Relaxed structures: Nb3Sb2

Hydrostatic pressure was applied to Nb3Sb2. The atoms and the lattice relaxed at each pressure.

Nb3Sb2 (R-3m), relaxed in r2SCAN+D3(BJ)-ATM (our DFT code):
{"group": "R-3m", "cell": {"a": 5.829, "c": 21.554}, "sites": [["Nb", "18h", 0.0074, 0.5037, 0.1084], ["Sb", "6c", 0, 0, 0.111], ["Sb", "6c", 0, 0, 0.3329]]}

Nb3Sb2 (R-3m), at 1 GPa, relaxed in r2SCAN (our DFT code):
{"group": "R-3m", "cell": {"a": 5.837, "c": 21.596}, "sites": [["Nb", "18h", 0.0076, 0.5038, 0.1084], ["Sb", "6c", 0, 0, 0.1113], ["Sb", "6c", 0, 0, 0.3328]]}

Nb3Sb2 (R-3m), at 1 GPa, relaxed in PBEsol (VASP):
{"group": "R-3m", "cell": {"a": 5.783, "c": 21.376}, "sites": [["Nb", "18h", 0.0067, 0.5034, 0.1086], ["Sb", "6c", 0, 0, 0.1103], ["Sb", "6c", 0, 0, 0.3329]]}

Nb3Sb2 (R-3m), at 1 GPa, relaxed in r2SCAN+D3(BJ)-ATM (our DFT code):
{"group": "R-3m", "cell": {"a": 5.816, "c": 21.485}, "sites": [["Nb", "18h", 0.0069, 0.5035, 0.1085], ["Sb", "6c", 0, 0, 0.1105], ["Sb", "6c", 0, 0, 0.3329]]}

Nb3Sb2 (R-3m), at 2 GPa, relaxed in r2SCAN (our DFT code):
{"group": "R-3m", "cell": {"a": 5.824, "c": 21.526}, "sites": [["Nb", "18h", 0.0072, 0.5036, 0.1084], ["Sb", "6c", 0, 0, 0.1108], ["Sb", "6c", 0, 0, 0.3329]]}

Nb3Sb2 (R-3m), at 2 GPa, relaxed in PBEsol (VASP):
{"group": "R-3m", "cell": {"a": 5.771, "c": 21.307}, "sites": [["Nb", "18h", 0.0064, 0.5032, 0.1087], ["Sb", "6c", 0, 0, 0.1097], ["Sb", "6c", 0, 0, 0.3329]]}

Nb3Sb2 (R-3m), at 2 GPa, relaxed in r2SCAN+D3(BJ)-ATM (our DFT code):
{"group": "R-3m", "cell": {"a": 5.804, "c": 21.418}, "sites": [["Nb", "18h", 0.0066, 0.5033, 0.1085], ["Sb", "6c", 0, 0, 0.11], ["Sb", "6c", 0, 0, 0.3329]]}

Nb3Sb2 (R-3m), at 4 GPa, relaxed in r2SCAN (our DFT code):
{"group": "R-3m", "cell": {"a": 5.8, "c": 21.394}, "sites": [["Nb", "18h", 0.0065, 0.5032, 0.1085], ["Sb", "6c", 0, 0, 0.1098], ["Sb", "6c", 0, 0, 0.3329]]}

Nb3Sb2 (R-3m), at 4 GPa, relaxed in PBEsol (VASP):
{"group": "R-3m", "cell": {"a": 5.748, "c": 21.175}, "sites": [["Nb", "18h", 0.0057, 0.5029, 0.1088], ["Sb", "6c", 0, 0, 0.1086], ["Sb", "6c", 0, 0, 0.333]]}

Nb3Sb2 (R-3m), at 4 GPa, relaxed in r2SCAN+D3(BJ)-ATM (our DFT code):
{"group": "R-3m", "cell": {"a": 5.781, "c": 21.289}, "sites": [["Nb", "18h", 0.006, 0.503, 0.1086], ["Sb", "6c", 0, 0, 0.109], ["Sb", "6c", 0, 0, 0.333]]}
